Relaxed structures: HfW2TiSi4

In HfW2TiSi4, every Ti atom was replaced by Zr, Nb or Mo. Each began in the structure of HfW2TiSi4, and the atoms and the lattice relaxed within its symmetry.

HfW2TiSi4 (Pm), relaxed in r2SCAN+SOC:
{"group": "Pm", "cell": {"a": 4.876, "b": 4.016, "c": 6.13, "beta": 90.81}, "sites": [["Hf", "1a", 0.6438, 0, 0.6806], ["Si", "1a", 0.1487, 0, 0.5217], ["Si", "1a", 0.347, 0, 0.0611], ["Si", "1b", 0.6483, 0.5, 0.9816], ["Si", "1b", 0.8584, 0.5, 0.4349], ["Ti", "1b", 0.1416, 0.5, 0.8207], ["W", "1a", 0.8551, 0, 0.1789], ["W", "1b", 0.3571, 0.5, 0.3204]]}

HfW2ZrSi4 (Pm), relaxed in r2SCAN:
{"group": "Pm", "cell": {"a": 4.964, "b": 4.047, "c": 6.243, "beta": 90.19}, "sites": [["Hf", "1a", 0.6416, 0, 0.3213], ["Si", "1a", 0.1487, 0, 0.4895], ["Si", "1a", 0.3538, 0, 0.9271], ["Si", "1b", 0.6481, 0.5, 0.0115], ["Si", "1b", 0.8536, 0.5, 0.5723], ["W", "1a", 0.8552, 0, 0.819], ["W", "1b", 0.3572, 0.5, 0.6796], ["Zr", "1b", 0.1418, 0.5, 0.1797]]}

HfW2ZrSi4 (Pm), relaxed in PBEsol:
{"group": "Pm", "cell": {"a": 4.947, "b": 4.041, "c": 6.2, "beta": 90.18}, "sites": [["Hf", "1a", 0.642, 0, 0.3211], ["Si", "1a", 0.1502, 0, 0.4875], ["Si", "1a", 0.3522, 0, 0.9289], ["Si", "1b", 0.6497, 0.5, 0.0134], ["Si", "1b", 0.8523, 0.5, 0.5706], ["W", "1a", 0.8547, 0, 0.819], ["W", "1b", 0.3567, 0.5, 0.6798], ["Zr", "1b", 0.1421, 0.5, 0.1797]]}

HfW2ZrSi4 (Pm), relaxed in r2SCAN+SOC:
{"group": "Pm", "cell": {"a": 4.962, "b": 4.048, "c": 6.24, "beta": 90.2}, "sites": [["Hf", "1a", 0.6414, 0, 0.3213], ["Si", "1a", 0.1487, 0, 0.4893], ["Si", "1a", 0.3538, 0, 0.9274], ["Si", "1b", 0.6481, 0.5, 0.0117], ["Si", "1b", 0.8536, 0.5, 0.5719], ["W", "1a", 0.8552, 0, 0.8189], ["W", "1b", 0.3574, 0.5, 0.6796], ["Zr", "1b", 0.1417, 0.5, 0.1798]]}

HfW2NbSi4 (Pm), relaxed in PBEsol:
{"group": "Pm", "cell": {"a": 4.882, "b": 4.035, "c": 6.082, "beta": 90.7}, "sites": [["Hf", "1a", 0.6427, 0, 0.6787], ["Nb", "1b", 0.141, 0.5, 0.8209], ["Si", "1a", 0.1491, 0, 0.5223], ["Si", "1a", 0.349, 0, 0.0646], ["Si", "1b", 0.6519, 0.5, 0.9794], ["Si", "1b", 0.8565, 0.5, 0.4335], ["W", "1a", 0.8536, 0, 0.1801], ["W", "1b", 0.3563, 0.5, 0.3205]]}

HfW2NbSi4 (Pm), relaxed in r2SCAN+SOC:
{"group": "Pm", "cell": {"a": 4.889, "b": 4.035, "c": 6.132, "beta": 90.68}, "sites": [["Hf", "1a", 0.6414, 0, 0.6789], ["Nb", "1b", 0.1401, 0.5, 0.8201], ["Si", "1a", 0.1477, 0, 0.5203], ["Si", "1a", 0.3504, 0, 0.0659], ["Si", "1b", 0.6504, 0.5, 0.9809], ["Si", "1b", 0.858, 0.5, 0.4328], ["W", "1a", 0.8544, 0, 0.1805], ["W", "1b", 0.3576, 0.5, 0.3205]]}

HfW2MoSi4 (Pm), relaxed in PBEsol:
{"group": "Pm", "cell": {"a": 4.826, "b": 4.105, "c": 5.908, "beta": 91.95}, "sites": [["Hf", "1a", 0.6467, 0, 0.6772], ["Mo", "1b", 0.1457, 0.5, 0.8229], ["Si", "1a", 0.1487, 0, 0.5411], ["Si", "1a", 0.3372, 0, 0.0471], ["Si", "1b", 0.658, 0.5, 0.9756], ["Si", "1b", 0.8589, 0.5, 0.4358], ["W", "1a", 0.852, 0, 0.1802], ["W", "1b", 0.3529, 0.5, 0.32]]}

HfW2MoSi4 (Pm), relaxed in r2SCAN+SOC:
{"group": "Pm", "cell": {"a": 4.83, "b": 4.109, "c": 5.948, "beta": 91.96}, "sites": [["Hf", "1a", 0.6456, 0, 0.6773], ["Mo", "1b", 0.1452, 0.5, 0.8225], ["Si", "1a", 0.1472, 0, 0.5395], ["Si", "1a", 0.3382, 0, 0.0475], ["Si", "1b", 0.6567, 0.5, 0.9772], ["Si", "1b", 0.8605, 0.5, 0.4352], ["W", "1a", 0.8524, 0, 0.1806], ["W", "1b", 0.3542, 0.5, 0.3202]]}
